Relaxed structures: Sn

In pure Sn at 1.5 GPa, every Sn atom was replaced by C, Si or Ge. Each began in the structure of Sn, and the atoms and the lattice relaxed at 1.5 GPa within its symmetry.

Sn (Fd-3m), at 1.5 GPa, relaxed in r2SCAN+rVV10 (VASP):
{"group": "Fd-3m", "origin": 2, "cell": {"a": 6.468}, "sites": [["Sn", "8a", 0.125, 0.125, 0.125]]}

C (Fd-3m), at 1.5 GPa, relaxed in LDA (Quantum ESPRESSO):
{"group": "Fd-3m", "origin": 2, "cell": {"a": 3.529}, "sites": [["C", "8a", 0.125, 0.125, 0.125]]}

C (Fd-3m), at 1.5 GPa, relaxed in r2SCAN+rVV10 (VASP):
{"group": "Fd-3m", "origin": 2, "cell": {"a": 3.556}, "sites": [["C", "8a", 0.125, 0.125, 0.125]]}

C (Fd-3m), at 1.5 GPa, relaxed in PBE (CP2K):
{"group": "Fd-3m", "origin": 2, "cell": {"a": 3.567}, "sites": [["C", "8a", 0.125, 0.125, 0.125]]}

Si (Fd-3m), at 1.5 GPa, relaxed in LDA (Quantum ESPRESSO):
{"group": "Fd-3m", "origin": 2, "cell": {"a": 5.373}, "sites": [["Si", "8a", 0.125, 0.125, 0.125]]}

Si (Fd-3m), at 1.5 GPa, relaxed in r2SCAN+rVV10 (VASP):
{"group": "Fd-3m", "origin": 2, "cell": {"a": 5.405}, "sites": [["Si", "8a", 0.125, 0.125, 0.125]]}

Si (Fd-3m), at 1.5 GPa, relaxed in PBE (CP2K):
{"group": "Fd-3m", "origin": 2, "cell": {"a": 5.43}, "sites": [["Si", "8a", 0.125, 0.125, 0.125]]}

Ge (Fd-3m), at 1.5 GPa, relaxed in r2SCAN+rVV10 (VASP):
{"group": "Fd-3m", "origin": 2, "cell": {"a": 5.621}, "sites": [["Ge", "8a", 0.125, 0.125, 0.125]]}
